Relaxed structures: Ta

The amount of Y in Ta was varied, by putting it in place of one Ta atom in cells of 54, 32 and 16 atoms. In each cell the atoms and the lattice relaxed.

Ta (Im-3m), relaxed in r2SCAN+SOC (our DFT code):
{"group": "Im-3m", "cell": {"a": 3.307}, "sites": [["Ta", "2a", 0, 0, 0]]}

Y substituting for Ta in Ta (Im-3m), 1.85% Y, relaxed in r2SCAN (our DFT code):
{"group": "Pm-3m", "cell": {"a": 9.943}, "sites": [["Ta", "1b", 0.5, 0.5, 0.5], ["Ta", "6e", 0, 0, 0.3353], ["Ta", "6f", 0.1638, 0.5, 0.5], ["Ta", "8g", 0.1742, 0.1742, 0.1742], ["Ta", "8g", 0.3343, 0.3343, 0.3343], ["Ta", "12i", 0, 0.3336, 0.3336], ["Ta", "12j", 0.1664, 0.1664, 0.5], ["Y", "1a", 0, 0, 0]]}

Y substituting for Ta in Ta (Im-3m), 1.85% Y, relaxed in PBEsol (our DFT code):
{"group": "Pm-3m", "cell": {"a": 9.862}, "sites": [["Ta", "1b", 0.5, 0.5, 0.5], ["Ta", "6e", 0, 0, 0.3353], ["Ta", "6f", 0.1645, 0.5, 0.5], ["Ta", "8g", 0.1729, 0.1729, 0.1729], ["Ta", "8g", 0.3342, 0.3342, 0.3342], ["Ta", "12i", 0, 0.3335, 0.3335], ["Ta", "12j", 0.1666, 0.1666, 0.5], ["Y", "1a", 0, 0, 0]]}

Y substituting for Ta in Ta (Im-3m), 1.85% Y, relaxed in r2SCAN+SOC (our DFT code):
{"group": "Pm-3m", "cell": {"a": 9.942}, "sites": [["Ta", "1b", 0.5, 0.5, 0.5], ["Ta", "6e", 0, 0, 0.3357], ["Ta", "6f", 0.1638, 0.5, 0.5], ["Ta", "8g", 0.1743, 0.1743, 0.1743], ["Ta", "8g", 0.3343, 0.3343, 0.3343], ["Ta", "12i", 0, 0.3336, 0.3336], ["Ta", "12j", 0.1664, 0.1664, 0.5], ["Y", "1a", 0, 0, 0]]}

Y substituting for Ta in Ta (Im-3m), 1.85% Y, relaxed in HSE06 (our DFT code):
{"group": "Pm-3m", "cell": {"a": 9.964}, "sites": [["Ta", "1b", 0.5, 0.5, 0.5], ["Ta", "6e", 0, 0, 0.3349], ["Ta", "6f", 0.1624, 0.5, 0.5], ["Ta", "8g", 0.1765, 0.1765, 0.1765], ["Ta", "8g", 0.3352, 0.3352, 0.3352], ["Ta", "12i", 0, 0.3336, 0.3336], ["Ta", "12j", 0.1658, 0.1658, 0.5], ["Y", "1a", 0, 0, 0]]}

Y substituting for Ta in Ta (Im-3m), 3.12% Y, relaxed in r2SCAN (our DFT code):
{"group": "Fm-3m", "cell": {"a": 13.28}, "sites": [["Ta", "4b", 0, 0, 0.5], ["Ta", "8c", 0.25, 0.25, 0.25], ["Ta", "24d", 0, 0.25, 0.25], ["Ta", "24e", 0, 0, 0.2515], ["Ta", "32f", 0.1248, 0.1248, 0.3752], ["Ta", "32f", 0.1288, 0.1288, 0.1288], ["Y", "4a", 0, 0, 0]]}

Y substituting for Ta in Ta (Im-3m), 3.12% Y, relaxed in PBEsol (our DFT code):
{"group": "Fm-3m", "cell": {"a": 13.181}, "sites": [["Ta", "4b", 0, 0, 0.5], ["Ta", "8c", 0.25, 0.25, 0.25], ["Ta", "24d", 0, 0.25, 0.25], ["Ta", "24e", 0, 0, 0.2514], ["Ta", "32f", 0.1247, 0.1247, 0.3753], ["Ta", "32f", 0.1286, 0.1286, 0.1286], ["Y", "4a", 0, 0, 0]]}

Y substituting for Ta in Ta (Im-3m), 3.12% Y, relaxed in r2SCAN+SOC (our DFT code):
{"group": "Fm-3m", "cell": {"a": 13.278}, "sites": [["Ta", "4b", 0, 0, 0.5], ["Ta", "8c", 0.25, 0.25, 0.25], ["Ta", "24d", 0, 0.25, 0.25], ["Ta", "24e", 0, 0, 0.2517], ["Ta", "32f", 0.1249, 0.1249, 0.3751], ["Ta", "32f", 0.1288, 0.1288, 0.1288], ["Y", "4a", 0, 0, 0]]}

Y substituting for Ta in Ta (Im-3m), 3.12% Y, relaxed in HSE06 (our DFT code):
{"group": "Fm-3m", "cell": {"a": 13.295}, "sites": [["Ta", "4b", 0, 0, 0.5], ["Ta", "8c", 0.25, 0.25, 0.25], ["Ta", "24d", 0, 0.25, 0.25], ["Ta", "24e", 0, 0, 0.2514], ["Ta", "32f", 0.1249, 0.1249, 0.3751], ["Ta", "32f", 0.129, 0.129, 0.129], ["Y", "4a", 0, 0, 0]]}

Y substituting for Ta in Ta (Im-3m), 6.25% Y, relaxed in r2SCAN (our DFT code):
{"group": "Pm-3m", "cell": {"a": 6.673}, "sites": [["Ta", "1b", 0.5, 0.5, 0.5], ["Ta", "3c", 0, 0.5, 0.5], ["Ta", "3d", 0, 0, 0.5], ["Ta", "8g", 0.2579, 0.2579, 0.2579], ["Y", "1a", 0, 0, 0]]}

Y substituting for Ta in Ta (Im-3m), 6.25% Y, relaxed in PBEsol (our DFT code):
{"group": "Pm-3m", "cell": {"a": 6.622}, "sites": [["Ta", "1b", 0.5, 0.5, 0.5], ["Ta", "3c", 0, 0.5, 0.5], ["Ta", "3d", 0, 0, 0.5], ["Ta", "8g", 0.2572, 0.2572, 0.2572], ["Y", "1a", 0, 0, 0]]}

Y substituting for Ta in Ta (Im-3m), 6.25% Y, relaxed in LDA (GPAW):
{"group": "Pm-3m", "cell": {"a": 6.561}, "sites": [["Ta", "1b", 0.5, 0.5, 0.5], ["Ta", "3c", 0, 0.5, 0.5], ["Ta", "3d", 0, 0, 0.5], ["Ta", "8g", 0.257, 0.257, 0.257], ["Y", "1a", 0, 0, 0]]}

Y substituting for Ta in Ta (Im-3m), 6.25% Y, relaxed in r2SCAN+SOC (our DFT code):
{"group": "Pm-3m", "cell": {"a": 6.673}, "sites": [["Ta", "1b", 0.5, 0.5, 0.5], ["Ta", "3c", 0, 0.5, 0.5], ["Ta", "3d", 0, 0, 0.5], ["Ta", "8g", 0.258, 0.258, 0.258], ["Y", "1a", 0, 0, 0]]}

Y substituting for Ta in Ta (Im-3m), 6.25% Y, relaxed in HSE06 (our DFT code):
{"group": "Pm-3m", "cell": {"a": 6.683}, "sites": [["Ta", "1b", 0.5, 0.5, 0.5], ["Ta", "3c", 0, 0.5, 0.5], ["Ta", "3d", 0, 0, 0.5], ["Ta", "8g", 0.2592, 0.2592, 0.2592], ["Y", "1a", 0, 0, 0]]}
